Relaxed structures: TaNiGa2

In TaNiGa2, every Ga atom was replaced by Al, Ge or In. Each began in the structure of TaNiGa2, and the atoms and the lattice relaxed within its symmetry.

TaNiAl2 (I4/mmm), held on the lattice of TaNiGa2, spin-polarized, relaxed in PBEsol (GPAW):
{"group": "I4/mmm", "cell": {"a": 3.807, "c": 8.002}, "sites": [["Al", "4d", 0, 0.5, 0.25], ["Ni", "2b", 0, 0, 0.5], ["Ta", "2a", 0, 0, 0]]}
